Relaxed structures from a DFT study of interstitial C in GeO2 (P42/mnm)

They can include metastable forms and reference structures, such as a clean host or a free molecule. Learned potentials proposed many of the starting structures, and made any amorphous part.

A periodic cell (CGe32O64, charge +3, net moment 1 μB), relaxed in DD-RSH-CAM:
97
Lattice="0 8.8233 -5.7402 8.8233 0 -5.7402 -8.8233 0 -5.7402" pbc="T T T"
O 0.846 7.954 -15.79
O -1.367 7.458 -14.367
O 3.073 7.496 -14.354
Ge -0.023 8.645 -14.264
O 0.911 3.557 -12.868
O -0.84 5.277 -12.947
Ge -2.214 6.618 -12.899
Ge 2.239 6.591 -12.907
O 0.848 7.894 -12.872
O -3.543 7.978 -12.944
O 5.28 7.978 -12.896
O -1.33 3.068 -11.479
Ge -0.04 4.51 -11.516
O 1.371 5.75 -11.467
O -3.083 5.772 -11.491
O -5.75 7.498 -11.488
O -1.381 7.461 -11.477
O 3.076 7.463 -11.486
O 7.455 7.456 -11.474
Ge -4.356 8.815 -11.534
Ge -0.003 8.801 -11.464
Ge 4.424 8.817 -11.464
O 3.218 2.927 -11.229
O -0.633 0.982 -10.051
Ge 0.968 1.929 -10.05
Ge -2.285 2.298 -10.051
C 3.142 2.276 -10.051
O -3.584 3.579 -10.05
O 5.393 3.609 -10.05
O -5.262 5.251 -10.05
O -0.88 5.3 -10.05
O 3.626 5.27 -10.051
Ge -6.577 6.601 -10.052
Ge 2.231 6.615 -10.052
O -3.599 8.009 -10.051
O 0.851 7.952 -10.051
O 5.284 7.96 -10.05
O 0.764 3.628 -10.05
Ge -2.237 6.621 -10.049
Ge 6.631 6.584 -10.049
O 3.218 2.927 -8.872
O -3.017 1.351 -8.638
O -5.757 3.038 -8.593
O -1.332 3.067 -8.622
Ge -8.78 4.394 -8.62
Ge -4.424 4.408 -8.596
Ge -0.04 4.51 -8.585
Ge 4.524 4.457 -8.634
O -7.436 5.76 -8.609
O -3.084 5.771 -8.61
O 1.372 5.751 -8.634
O 5.799 5.782 -8.604
O -1.379 7.462 -8.624
O 3.075 7.462 -8.615
Ge -4.355 8.815 -8.567
Ge -0.003 8.801 -8.638
Ge 4.424 8.816 -8.637
O 1.288 1.245 -8.48
O -0.864 0.787 -7.171
O -5.248 0.867 -7.177
O 3.575 0.867 -7.184
Ge -6.629 2.153 -7.224
Ge -2.175 2.191 -7.181
Ge 6.648 2.191 -7.177
O -3.543 3.555 -7.172
O 0.912 3.557 -7.232
O 5.28 3.555 -7.189
O 3.561 5.214 -7.223
O -0.84 5.278 -7.153
Ge -2.215 6.618 -7.205
Ge 2.239 6.591 -7.191
O 0.848 7.894 -7.23
Ge 2.195 2.153 -7.138
O -5.263 5.214 -7.138
O -7.536 1.244 -5.881
O -1.293 3.033 -5.763
O 3.066 3.038 -5.768
Ge 4.4 4.409 -5.764
O -3.023 5.783 -5.756
O 1.386 5.759 -5.752
Ge -0.024 8.644 -5.837
O 1.357 1.33 -5.731
O 5.805 1.349 -5.723
O -3.038 1.358 -5.747
Ge 0.044 4.394 -5.741
Ge -4.299 4.458 -5.726
O -0.844 0.833 -4.31
O 3.577 0.853 -4.31
O -5.194 1.011 -4.31
Ge -2.144 2.2 -4.312
Ge 2.214 2.189 -4.309
O 0.889 3.551 -4.31
O -0.822 5.252 -4.311
O 1.356 1.329 -2.888
O -3.036 1.359 -2.874
O -1.295 3.031 -2.857
O -0.864 0.787 -1.45

A periodic cell (CGe32O64, charge +2), relaxed in DD-RSH-CAM:
97
Lattice="0 8.8233 -5.7402 8.8233 0 -5.7402 -8.8233 0 -5.7402" pbc="T T T"
O 0.86 7.967 -15.79
O -1.369 7.461 -14.371
O 3.072 7.497 -14.353
Ge -0.031 8.675 -14.273
O 0.908 3.568 -12.875
O -0.842 5.28 -12.945
Ge -2.219 6.619 -12.903
Ge 2.234 6.593 -12.91
O 0.835 7.89 -12.874
O -3.546 7.979 -12.936
O 5.277 7.979 -12.904
O -1.345 3.074 -11.491
Ge -0.046 4.499 -11.51
O 1.37 5.746 -11.466
O -3.082 5.771 -11.491
O -5.751 7.497 -11.488
O -1.38 7.46 -11.479
O 3.073 7.46 -11.487
O 7.452 7.459 -11.471
Ge 0 8.802 -11.464
Ge 4.427 8.815 -11.47
O 3.243 2.935 -11.268
O -0.605 0.996 -10.051
Ge 1.147 1.928 -10.05
Ge -2.251 2.281 -10.052
C 3.016 2.261 -10.051
O -3.574 3.57 -10.05
O 0.707 3.616 -10.05
O -5.259 5.251 -10.051
O -0.892 5.308 -10.051
O 3.62 5.261 -10.051
Ge -6.577 6.61 -10.051
Ge 2.232 6.605 -10.051
O -3.585 7.997 -10.051
O 0.854 7.95 -10.051
O 5.277 7.954 -10.051
O 5.4 3.609 -10.05
Ge -2.237 6.625 -10.049
Ge 6.622 6.577 -10.048
O 3.243 2.934 -8.833
O -3.011 1.342 -8.641
O -5.754 3.039 -8.597
O -1.347 3.073 -8.61
Ge -8.781 4.396 -8.618
Ge -4.416 4.407 -8.6
Ge 4.502 4.422 -8.633
Ge -0.047 4.499 -8.591
O 1.37 5.747 -8.635
O -7.439 5.762 -8.613
O -3.084 5.769 -8.61
O 5.789 5.773 -8.604
O -1.378 7.462 -8.622
O 3.072 7.46 -8.614
Ge 0 8.802 -8.637
Ge 4.427 8.815 -8.631
O 1.245 1.248 -8.423
O -0.883 0.781 -7.16
O -5.242 0.866 -7.18
O 3.582 0.866 -7.181
Ge -6.617 2.166 -7.211
Ge -2.175 2.19 -7.181
Ge 2.206 2.166 -7.152
Ge 6.649 2.19 -7.177
O -3.537 3.552 -7.18
O 0.908 3.569 -7.226
O 5.286 3.552 -7.181
O 3.559 5.213 -7.217
O -0.841 5.28 -7.155
Ge -2.219 6.619 -7.202
Ge 2.234 6.593 -7.19
O 0.834 7.89 -7.226
O -5.265 5.213 -7.144
O -7.578 1.247 -5.938
Ge -4.358 0.012 -5.777
O -3.023 1.361 -5.75
O -1.29 3.038 -5.763
O 3.069 3.039 -5.763
Ge 4.407 4.407 -5.761
O -3.032 5.775 -5.756
Ge -0.031 8.675 -5.827
O 1.361 1.334 -5.732
O 5.811 1.34 -5.719
Ge -4.32 4.422 -5.728
Ge 0.043 4.396 -5.742
O 1.384 5.762 -5.748
O -0.842 0.836 -4.311
O 3.579 0.849 -4.31
O -5.127 1.004 -4.31
Ge -2.145 2.206 -4.312
Ge 2.212 2.184 -4.309
O 0.89 3.555 -4.31
O -0.824 5.254 -4.311
O 1.36 1.333 -2.888
O -3.021 1.362 -2.87
O -1.292 3.036 -2.858
Ge -4.358 0.012 -2.844
O -0.882 0.78 -1.461

A periodic cell (CGe32O64, charge +1, net moment 1 μB), relaxed in DD-RSH-CAM:
97
Lattice="0 8.8233 -5.7402 8.8233 0 -5.7402 -8.8233 0 -5.7402" pbc="T T T"
O 0.853 7.89 -15.812
O -1.337 7.52 -14.4
Ge 0.011 4.403 -14.334
O 3.051 7.472 -14.347
Ge 0.137 8.777 -14.313
O 0.851 3.539 -12.886
O -0.833 5.287 -12.918
Ge 2.226 6.605 -12.91
Ge -2.183 6.655 -12.923
O 0.863 7.925 -12.887
O -3.547 7.992 -12.934
O 5.261 7.962 -12.916
O -1.363 3.106 -11.481
Ge -4.414 4.449 -11.502
O -3.068 5.791 -11.504
O 1.368 5.785 -11.484
O 7.4 7.417 -11.481
O -5.776 7.483 -11.503
O -1.366 7.496 -11.498
O 3.075 7.463 -11.473
Ge -0.006 8.821 -11.487
Ge 4.422 8.81 -11.475
Ge 0.012 4.471 -11.449
C 0.774 1.667 -10.784
O -0.357 1.034 -10.273
Ge -2.298 2.376 -10.063
O -3.601 3.608 -10.053
O -5.266 5.277 -10.055
Ge -6.601 6.588 -10.05
Ge -2.232 6.636 -10.068
O -3.582 7.979 -10.056
O 0.836 7.964 -10.063
O 5.279 7.954 -10.055
O 5.256 3.542 -10.044
O 0.898 3.809 -9.958
O 3.571 5.236 -10.04
O -0.906 5.32 -10.046
Ge 2.22 6.618 -10.044
Ge 6.597 6.57 -10.034
Ge 2.27 2.318 -9.895
O -2.978 1.346 -8.671
Ge -0.034 8.81 -8.664
Ge 4.402 0.013 -8.609
O -5.763 3.075 -8.633
O -1.345 3.074 -8.64
Ge -4.438 4.436 -8.599
Ge 4.45 4.418 -8.603
Ge -0.008 4.504 -8.588
O -7.449 5.744 -8.6
O -3.106 5.756 -8.626
O 1.392 5.787 -8.602
O 5.787 5.771 -8.598
O -1.41 7.456 -8.631
O 3.083 7.477 -8.624
Ge 4.431 8.816 -8.628
O 3.084 3.086 -8.523
O 1.42 1.304 -8.427
O 0.789 7.8 -7.302
O -0.823 0.839 -7.208
O -5.234 0.877 -7.202
Ge -6.582 2.219 -7.238
Ge -2.178 2.195 -7.199
Ge 6.637 2.178 -7.183
O -3.575 3.542 -7.191
O 0.839 3.58 -7.157
O 5.273 3.562 -7.164
O -5.272 5.246 -7.16
O -0.876 5.282 -7.167
O 3.583 5.275 -7.186
Ge -2.279 6.58 -7.212
Ge 2.247 6.594 -7.194
O 3.607 0.867 -7.138
Ge 2.204 2.205 -7.09
O -7.579 1.021 -6.107
Ge -0.044 8.491 -5.897
O -3.049 1.354 -5.76
O -1.359 3.055 -5.751
Ge -4.415 0.019 -5.747
O 1.356 1.344 -5.699
O 5.84 1.348 -5.706
O -5.806 3.01 -5.739
O 3.058 3.073 -5.715
Ge -4.413 4.385 -5.74
Ge 0.004 4.401 -5.731
O -3.075 5.738 -5.744
O 1.364 5.759 -5.749
O -5.27 0.868 -4.297
O -0.865 0.851 -4.331
O 3.596 0.862 -4.306
Ge -2.209 2.2 -4.314
Ge 2.199 2.198 -4.301
O 0.847 3.558 -4.293
O -0.854 5.258 -4.3
O 1.365 1.344 -2.897
O -3.066 1.359 -2.878
O -1.348 3.044 -2.865
O -0.912 0.744 -1.486

A periodic cell (CGe32O64), relaxed in DD-RSH-CAM:
97
Lattice="0 8.8233 -5.7402 8.8233 0 -5.7402 -8.8233 0 -5.7402" pbc="T T T"
O 0.76 7.831 -15.672
O -1.391 7.433 -14.311
O 3.059 7.476 -14.342
Ge -0.022 8.803 -14.294
O 0.925 3.64 -12.949
O -0.855 5.253 -12.905
Ge -2.211 6.612 -12.895
Ge 2.209 6.619 -12.908
O -3.57 7.968 -12.905
O 0.837 7.951 -12.882
O 5.27 7.963 -12.91
O -1.294 3.014 -11.475
Ge -4.398 4.426 -11.49
Ge 0.018 4.431 -11.483
Ge 4.433 4.434 -11.473
O -3.046 5.778 -11.474
O 1.365 5.774 -11.469
O 5.753 5.754 -11.476
O 7.396 7.398 -11.451
O -5.81 7.53 -11.475
O -1.353 7.471 -11.471
O 3.065 7.466 -11.475
Ge -0.008 8.816 -11.456
Ge 8.644 8.646 -11.391
C 1.163 1.164 -11.144
O -3.519 3.592 -10.068
O -5.232 5.305 -10.068
Ge -2.205 2.199 -10.03
Ge 2.236 2.239 -9.952
O 0.863 3.589 -10.034
O 5.265 3.565 -10.032
O -0.853 5.265 -10.047
O 3.564 5.266 -10.033
Ge -6.625 6.619 -10.03
Ge -2.183 6.641 -10.045
Ge 2.207 6.628 -10.035
Ge 6.571 6.572 -9.996
O -3.56 7.972 -10.047
O 0.848 7.97 -10.035
O 5.26 7.956 -10.034
O -0.994 0.76 -9.932
O -5.677 3.147 -8.754
Ge -4.401 0.011 -8.613
O -3.077 1.386 -8.598
O 5.761 1.366 -8.609
O -1.347 3.06 -8.602
O 3.065 3.066 -8.579
Ge -8.812 4.422 -8.613
Ge -0.002 4.425 -8.607
Ge 4.417 4.418 -8.596
Ge -4.348 4.477 -8.64
O -7.439 5.746 -8.597
O 5.744 5.744 -8.583
O -3.05 5.774 -8.62
O 1.365 5.762 -8.609
O -1.363 7.462 -8.611
O 3.045 7.491 -8.597
O 1.346 1.347 -8.524
Ge -6.367 2.458 -7.329
O 3.575 0.85 -7.173
O -5.181 0.926 -7.21
Ge -2.205 2.21 -7.168
Ge 2.191 2.192 -7.161
Ge 6.634 2.183 -7.167
O -3.56 3.574 -7.185
O 0.849 3.576 -7.173
O 5.275 3.563 -7.167
O -5.25 5.264 -7.185
O -0.861 5.271 -7.169
O 3.562 5.276 -7.167
Ge -2.219 6.605 -7.196
Ge 2.182 6.635 -7.167
O 0.775 7.896 -7.174
O -0.873 0.838 -7.142
O -7.458 1.354 -6.575
O 1.345 1.346 -5.767
O 3.058 3.058 -5.762
Ge -4.393 0.019 -5.744
Ge 4.415 -0.001 -5.739
O -3.05 1.366 -5.728
O 5.77 1.356 -5.732
O -5.737 3.087 -5.741
O -1.357 3.066 -5.735
Ge -0.001 4.416 -5.739
O 1.355 5.771 -5.732
Ge 2.193 2.194 -4.386
O -0.854 0.848 -4.295
O -5.237 0.864 -4.295
O 3.587 0.857 -4.328
Ge -2.196 2.208 -4.295
O 0.856 3.587 -4.328
O -0.868 5.26 -4.294
O 1.408 1.409 -3.015
Ge -4.399 0 -2.867
O -1.333 3.045 -2.857
Ge 0.045 0.046 -2.847
O -0.926 0.778 -1.434

A periodic cell (CGe32O64, charge +4), relaxed in HSE06:
97
Lattice="0 8.8233 -5.7402 8.8233 0 -5.7402 -8.8233 0 -5.7402" pbc="T T T"
O 0.88 7.935 -15.765
O -1.351 7.469 -14.342
Ge 0 8.804 -14.342
Ge 4.344 8.808 -14.342
O 0.838 3.55 -12.925
O -0.873 5.253 -12.908
Ge -2.2 6.602 -12.929
Ge 2.226 6.58 -12.93
O 0.88 7.935 -12.919
O -3.555 7.968 -12.911
O 5.274 7.969 -12.913
O -1.332 2.993 -11.522
Ge -0.034 4.381 -11.484
O 1.338 5.693 -11.525
O -3.071 5.76 -11.506
O -5.749 7.392 -11.475
O 3.074 7.392 -11.469
O -1.33 7.471 -11.453
Ge 0.059 8.735 -11.507
Ge -4.44 8.788 -11.473
Ge 4.383 8.788 -11.472
O 3.066 3.049 -11.45
Ge -4.396 4.399 -11.448
O 5.752 5.761 -11.439
Ge -8.763 8.735 -11.436
O -0.845 0.816 -10.074
Ge -2.164 2.191 -10.062
O 0.833 3.542 -10.053
Ge 2.22 6.397 -10.128
Ge -2.257 6.576 -10.103
O 0.931 7.889 -10.063
Ge 2.169 2.179 -10.032
O -3.512 3.556 -10.042
O 5.236 3.577 -10.048
O -5.23 5.245 -10.028
O 3.574 5.226 -10.035
O -0.86 5.282 -10.033
Ge -6.597 6.58 -10.014
Ge 6.623 6.602 -10.015
O -3.55 7.968 -10.031
O 5.269 7.968 -10.033
Ge -4.247 0.069 -8.602
O 1.319 1.332 -8.602
O -3.013 1.374 -8.602
O 5.628 1.399 -8.602
O -1.328 3.029 -8.602
O 3.042 3.032 -8.602
O -5.719 3.079 -8.602
O 7.413 3.057 -8.602
Ge -4.361 4.4 -8.602
Ge -0.024 4.377 -8.602
Ge 4.398 4.377 -8.602
Ge 8.802 4.417 -8.602
O -7.461 5.735 -8.602
O 1.366 5.717 -8.602
O -3.001 5.804 -8.602
O 5.741 5.757 -8.602
O -5.75 7.436 -8.602
O 2.99 7.482 -8.602
O -1.36 7.641 -8.603
Ge 1.601 8.609 -8.603
O -5.336 0.8 -7.216
Ge 2.169 2.178 -7.171
Ge 6.497 2.272 -7.182
O 0.833 3.542 -7.151
O -3.512 3.556 -7.162
O 5.236 3.577 -7.156
O -5.23 5.245 -7.177
O 3.574 5.226 -7.17
O -0.86 5.282 -7.171
O -0.845 0.816 -7.13
O 3.495 0.808 -7.14
Ge -2.164 2.191 -7.142
Ge -6.589 2.327 -7.14
Ge 2.221 6.398 -7.077
Ge -2.257 6.576 -7.101
O 0.931 7.89 -7.142
O -7.532 1.341 -5.803
O 3.066 3.049 -5.754
Ge -4.396 4.399 -5.757
O -1.329 7.471 -5.752
O -3.071 1.339 -5.721
O 1.291 1.341 -5.661
O 5.751 1.339 -5.743
O -1.332 2.993 -5.683
Ge -0.034 4.382 -5.721
O 1.338 5.694 -5.68
O -5.328 0.809 -4.324
Ge -2.327 2.272 -4.282
Ge 2.234 2.328 -4.324
O 0.838 3.55 -4.279
O -0.873 5.253 -4.296
O 3.487 0.799 -4.247
O -1.024 0.687 -3.989
C -1.169 0.089 -2.863
O 1.338 1.472 -2.861
O -1.026 0.687 -1.737

A periodic cell (CGe32O64, charge +4), relaxed in DD-RSH-CAM:
97
Lattice="0 8.8233 -5.7402 8.8233 0 -5.7402 -8.8233 0 -5.7402" pbc="T T T"
O 0.879 7.931 -15.76
O -1.352 7.465 -14.342
Ge 0.002 8.805 -14.342
Ge 4.343 8.807 -14.343
O 0.833 3.549 -12.926
O -0.865 5.252 -12.909
Ge -2.198 6.601 -12.931
Ge 2.23 6.577 -12.932
O 0.879 7.931 -12.923
O -3.552 7.972 -12.914
O 5.264 7.969 -12.906
O -1.343 3.001 -11.524
O 3.058 3.049 -11.453
Ge -0.033 4.382 -11.482
O 1.345 5.693 -11.522
O -3.064 5.764 -11.506
O -5.752 7.385 -11.473
O 3.071 7.385 -11.471
O -1.327 7.468 -11.451
Ge 0.067 8.726 -11.518
Ge -4.444 8.786 -11.476
Ge 4.38 8.785 -11.468
Ge -4.394 4.401 -11.445
O 5.76 5.764 -11.438
Ge -8.755 8.726 -11.426
O -0.836 0.812 -10.073
Ge -2.16 2.194 -10.067
O 0.827 3.54 -10.053
Ge 2.22 6.396 -10.125
Ge -2.259 6.581 -10.102
O 0.944 7.9 -10.067
Ge 2.169 2.177 -10.032
O -3.517 3.558 -10.04
O 5.226 3.58 -10.048
O -5.225 5.244 -10.028
O 3.573 5.225 -10.037
O -0.859 5.28 -10.035
Ge -6.593 6.577 -10.012
Ge 6.626 6.601 -10.014
O -3.559 7.968 -10.038
O 5.272 7.972 -10.03
Ge -4.232 0.082 -8.602
O 1.326 1.331 -8.602
O -3 1.378 -8.602
O 5.621 1.405 -8.602
O -1.332 3.029 -8.602
O 3.035 3.033 -8.602
O -5.726 3.081 -8.602
O 7.397 3.058 -8.602
Ge -4.363 4.396 -8.602
Ge -0.027 4.377 -8.602
Ge 4.392 4.382 -8.602
Ge 8.801 4.416 -8.602
O -7.452 5.732 -8.602
O 1.367 5.707 -8.602
O -2.996 5.808 -8.602
O 5.747 5.757 -8.602
O -5.752 7.435 -8.602
O 2.975 7.472 -8.602
O -1.389 7.656 -8.603
Ge 1.607 8.601 -8.604
O -5.322 0.795 -7.216
Ge 2.17 2.177 -7.171
Ge 6.484 2.275 -7.183
O 0.827 3.54 -7.151
O -3.517 3.558 -7.164
O 5.225 3.579 -7.156
O -5.225 5.244 -7.177
O 3.573 5.225 -7.167
O -0.859 5.28 -7.17
O -0.837 0.813 -7.131
O 3.5 0.808 -7.14
Ge -2.16 2.194 -7.138
Ge -6.594 2.329 -7.138
Ge 2.22 6.397 -7.079
Ge -2.259 6.582 -7.103
O 0.945 7.901 -7.138
O -7.525 1.338 -5.799
O 3.058 3.048 -5.751
Ge -4.394 4.401 -5.759
O -1.326 7.468 -5.753
O -3.07 1.346 -5.722
O 1.298 1.338 -5.663
O 5.753 1.346 -5.742
O -1.343 3.002 -5.681
Ge -0.033 4.382 -5.723
O 1.345 5.694 -5.682
O -5.324 0.808 -4.323
Ge -2.339 2.275 -4.282
Ge 2.229 2.33 -4.325
O 0.832 3.549 -4.278
O -0.865 5.252 -4.296
O 3.498 0.793 -4.245
O -1.039 0.685 -3.977
C -1.183 0.091 -2.863
O 1.372 1.461 -2.861
O -1.04 0.685 -1.749

A periodic cell (CGe32O64, charge +4), relaxed in r2SCAN:
97
Lattice="0 8.8233 -5.7402 8.8233 0 -5.7402 -8.8233 0 -5.7402" pbc="T T T"
O 0.883 7.936 -15.769
O -1.351 7.476 -14.342
Ge 0.002 8.8 -14.341
Ge 4.348 8.804 -14.343
O 0.844 3.561 -12.921
O -0.884 5.255 -12.905
Ge -2.202 6.603 -12.927
Ge 2.219 6.582 -12.931
O 0.883 7.936 -12.915
O -3.553 7.963 -12.905
O 5.283 7.967 -12.917
O -1.32 2.986 -11.522
Ge -4.397 4.399 -11.451
Ge -0.034 4.384 -11.482
O 1.333 5.694 -11.524
O -3.077 5.757 -11.505
O -5.746 7.398 -11.477
O 3.078 7.398 -11.468
O -1.331 7.474 -11.453
Ge 0.052 8.743 -11.494
Ge -4.442 8.786 -11.47
Ge 4.381 8.786 -11.474
O 3.078 3.049 -11.445
O 5.746 5.757 -11.44
Ge -8.771 8.743 -11.449
O -0.853 0.819 -10.074
Ge -2.169 2.188 -10.059
O 0.842 3.541 -10.051
Ge 2.219 6.407 -10.12
Ge -2.254 6.575 -10.098
O 0.929 7.886 -10.053
Ge 2.168 2.178 -10.034
O -3.505 3.551 -10.043
O 5.247 3.573 -10.047
O -5.24 5.249 -10.027
O 3.573 5.226 -10.037
O -0.863 5.285 -10.032
Ge -6.604 6.583 -10.014
Ge 6.622 6.603 -10.017
O -3.541 7.967 -10.028
O 5.27 7.963 -10.039
Ge -4.257 0.05 -8.602
O 1.313 1.331 -8.602
O -3.026 1.371 -8.602
O 5.641 1.387 -8.603
O -1.326 3.029 -8.602
O 3.048 3.03 -8.602
O -5.706 3.077 -8.602
O 7.432 3.051 -8.602
Ge -4.356 4.407 -8.602
Ge -0.022 4.376 -8.602
Ge 4.403 4.375 -8.602
Ge 8.8 4.419 -8.602
O -7.476 5.735 -8.602
O 1.36 5.714 -8.602
O -3.01 5.793 -8.602
O 5.732 5.759 -8.602
O -5.747 7.439 -8.602
O 3.018 7.474 -8.602
O -1.344 7.627 -8.603
Ge 1.633 8.639 -8.602
O -5.368 0.79 -7.228
Ge 2.169 2.178 -7.17
Ge 6.507 2.265 -7.178
O 0.843 3.542 -7.153
O -3.505 3.551 -7.161
O 5.247 3.572 -7.157
O -5.24 5.249 -7.178
O 3.572 5.226 -7.168
O -0.864 5.285 -7.172
O 0.929 7.886 -7.152
O -0.853 0.819 -7.13
O 3.491 0.81 -7.143
Ge -2.169 2.188 -7.145
Ge -6.591 2.333 -7.141
Ge 2.218 6.407 -7.084
Ge -2.253 6.575 -7.106
O -7.537 1.345 -5.806
O 3.078 3.049 -5.759
Ge -4.397 4.399 -5.754
O -1.331 7.475 -5.752
O -3.082 1.327 -5.723
O 1.287 1.345 -5.657
O 5.741 1.328 -5.741
O -1.319 2.986 -5.683
Ge -0.034 4.384 -5.722
O 1.332 5.695 -5.68
O -5.332 0.81 -4.322
Ge -2.316 2.266 -4.287
Ge 2.232 2.334 -4.323
O 0.844 3.561 -4.283
O -0.885 5.254 -4.299
O 3.455 0.79 -4.236
O -1.011 0.689 -4
C -1.158 0.083 -2.863
O 1.296 1.505 -2.861
O -1.012 0.689 -1.725
